Relaxed structures: ZrTaN

In ZrTaN, every Zr atom was replaced by Ti or Mo. Each began in the structure of ZrTaN, and the atoms and the lattice relaxed within its symmetry.

ZrTaN (P4/nmm), relaxed in r2SCAN (our DFT code):
{"group": "P4/nmm", "origin": 2, "cell": {"a": 3.339, "c": 7.779}, "sites": [["N", "2c", 0.25, 0.25, 0.1403], ["Ta", "2c", 0.25, 0.25, 0.4121], ["Zr", "2c", 0.25, 0.25, 0.855]]}

ZrTaN (P4/nmm), relaxed in PBEsol (our DFT code):
{"group": "P4/nmm", "origin": 2, "cell": {"a": 3.301, "c": 7.796}, "sites": [["N", "2c", 0.25, 0.25, 0.1413], ["Ta", "2c", 0.25, 0.25, 0.4103], ["Zr", "2c", 0.25, 0.25, 0.8584]]}

ZrTaN (P4/nmm), relaxed in LDA (GPAW):
{"group": "P4/nmm", "origin": 2, "cell": {"a": 3.268, "c": 7.748}, "sites": [["N", "2c", 0.25, 0.25, 0.1412], ["Ta", "2c", 0.25, 0.25, 0.4102], ["Zr", "2c", 0.25, 0.25, 0.8591]]}

ZrTaN (P4/nmm), relaxed in r2SCAN+rVV10+SOC (our DFT code):
{"group": "P4/nmm", "origin": 2, "cell": {"a": 3.328, "c": 7.771}, "sites": [["N", "2c", 0.25, 0.25, 0.1401], ["Ta", "2c", 0.25, 0.25, 0.4117], ["Zr", "2c", 0.25, 0.25, 0.8548]]}

ZrTaN (P4/nmm), relaxed in mBEEF (VASP):
{"group": "P4/nmm", "origin": 2, "cell": {"a": 3.316, "c": 7.729}, "sites": [["N", "2c", 0.25, 0.25, 0.1404], ["Ta", "2c", 0.25, 0.25, 0.4142], ["Zr", "2c", 0.25, 0.25, 0.8542]]}

ZrTaN (P4/nmm), relaxed in HSE06 (our DFT code):
{"group": "P4/nmm", "origin": 2, "cell": {"a": 3.332, "c": 7.759}, "sites": [["N", "2c", 0.25, 0.25, 0.1418], ["Ta", "2c", 0.25, 0.25, 0.411], ["Zr", "2c", 0.25, 0.25, 0.8582]]}

TiTaN (P4/nmm), relaxed in LDA (GPAW):
{"group": "P4/nmm", "origin": 2, "cell": {"a": 2.92, "c": 8.561}, "sites": [["N", "2c", 0.25, 0.25, 0.1287], ["Ta", "2c", 0.25, 0.25, 0.3714], ["Ti", "2c", 0.25, 0.25, 0.887]]}

TiTaN (P4/nmm), relaxed in r2SCAN+rVV10+SOC (our DFT code):
{"group": "P4/nmm", "origin": 2, "cell": {"a": 2.949, "c": 8.667}, "sites": [["N", "2c", 0.25, 0.25, 0.1267], ["Ta", "2c", 0.25, 0.25, 0.3706], ["Ti", "2c", 0.25, 0.25, 0.8858]]}

TiTaN (P4/nmm), relaxed in mBEEF (VASP):
{"group": "P4/nmm", "origin": 2, "cell": {"a": 2.939, "c": 8.643}, "sites": [["N", "2c", 0.25, 0.25, 0.1275], ["Ta", "2c", 0.25, 0.25, 0.3714], ["Ti", "2c", 0.25, 0.25, 0.8852]]}

TiTaN (P4/nmm), relaxed in HSE06 (our DFT code):
{"group": "P4/nmm", "origin": 2, "cell": {"a": 2.936, "c": 8.743}, "sites": [["N", "2c", 0.25, 0.25, 0.1262], ["Ta", "2c", 0.25, 0.25, 0.3678], ["Ti", "2c", 0.25, 0.25, 0.8883]]}

MoTaN (P4/nmm), unstable to distortion according to a learned potential, relaxed in r2SCAN (our DFT code):
{"group": "P4/nmm", "origin": 2, "cell": {"a": 3.064, "c": 8.089}, "sites": [["Mo", "2c", 0.25, 0.25, 0.8414], ["N", "2c", 0.25, 0.25, 0.1177], ["Ta", "2c", 0.25, 0.25, 0.3834]]}

MoTaN (P4/nmm), unstable to distortion according to a learned potential, relaxed in PBEsol (our DFT code):
{"group": "P4/nmm", "origin": 2, "cell": {"a": 3.039, "c": 8.078}, "sites": [["Mo", "2c", 0.25, 0.25, 0.845], ["N", "2c", 0.25, 0.25, 0.1174], ["Ta", "2c", 0.25, 0.25, 0.3826]]}

MoTaN (P4/nmm), unstable to distortion according to a learned potential, relaxed in r2SCAN+rVV10+SOC (our DFT code):
{"group": "P4/nmm", "origin": 2, "cell": {"a": 3.056, "c": 8.073}, "sites": [["Mo", "2c", 0.25, 0.25, 0.8414], ["N", "2c", 0.25, 0.25, 0.1174], ["Ta", "2c", 0.25, 0.25, 0.3836]]}

MoTaN (P4/nmm), unstable to distortion according to a learned potential, relaxed in mBEEF (VASP):
{"group": "P4/nmm", "origin": 2, "cell": {"a": 3.047, "c": 8.017}, "sites": [["Mo", "2c", 0.25, 0.25, 0.8391], ["N", "2c", 0.25, 0.25, 0.1187], ["Ta", "2c", 0.25, 0.25, 0.3852]]}

MoTaN (P4/nmm), unstable to distortion according to a learned potential, relaxed in HSE06 (our DFT code):
{"group": "P4/nmm", "origin": 2, "cell": {"a": 3.054, "c": 8.052}, "sites": [["Mo", "2c", 0.25, 0.25, 0.8418], ["N", "2c", 0.25, 0.25, 0.1182], ["Ta", "2c", 0.25, 0.25, 0.3824]]}

MoTaN (P4/nmm), held on the lattice of ZrTaN, relaxed in r2SCAN (our DFT code):
{"group": "P4/nmm", "origin": 2, "cell": {"a": 3.339, "c": 7.779}, "sites": [["Mo", "2c", 0.25, 0.25, 0.8412], ["N", "2c", 0.25, 0.25, 0.1225], ["Ta", "2c", 0.25, 0.25, 0.3872]]}

MoTaN (P4/nmm), held on the lattice of ZrTaN, relaxed in PBEsol (our DFT code):
{"group": "P4/nmm", "origin": 2, "cell": {"a": 3.301, "c": 7.796}, "sites": [["Mo", "2c", 0.25, 0.25, 0.8453], ["N", "2c", 0.25, 0.25, 0.122], ["Ta", "2c", 0.25, 0.25, 0.3869]]}

MoTaN (P4/nmm), held on the lattice of ZrTaN, relaxed in r2SCAN+rVV10+SOC (our DFT code):
{"group": "P4/nmm", "origin": 2, "cell": {"a": 3.328, "c": 7.772}, "sites": [["Mo", "2c", 0.25, 0.25, 0.8408], ["N", "2c", 0.25, 0.25, 0.1222], ["Ta", "2c", 0.25, 0.25, 0.3876]]}

MoTaN (P4/nmm), held on the lattice of ZrTaN, relaxed in mBEEF (VASP):
{"group": "P4/nmm", "origin": 2, "cell": {"a": 3.316, "c": 7.729}, "sites": [["Mo", "2c", 0.25, 0.25, 0.8387], ["N", "2c", 0.25, 0.25, 0.1228], ["Ta", "2c", 0.25, 0.25, 0.3883]]}

MoTaN (P4/nmm), held on the lattice of ZrTaN, relaxed in HSE06 (our DFT code):
{"group": "P4/nmm", "origin": 2, "cell": {"a": 3.332, "c": 7.76}, "sites": [["Mo", "2c", 0.25, 0.25, 0.8396], ["N", "2c", 0.25, 0.25, 0.1223], ["Ta", "2c", 0.25, 0.25, 0.3856]]}
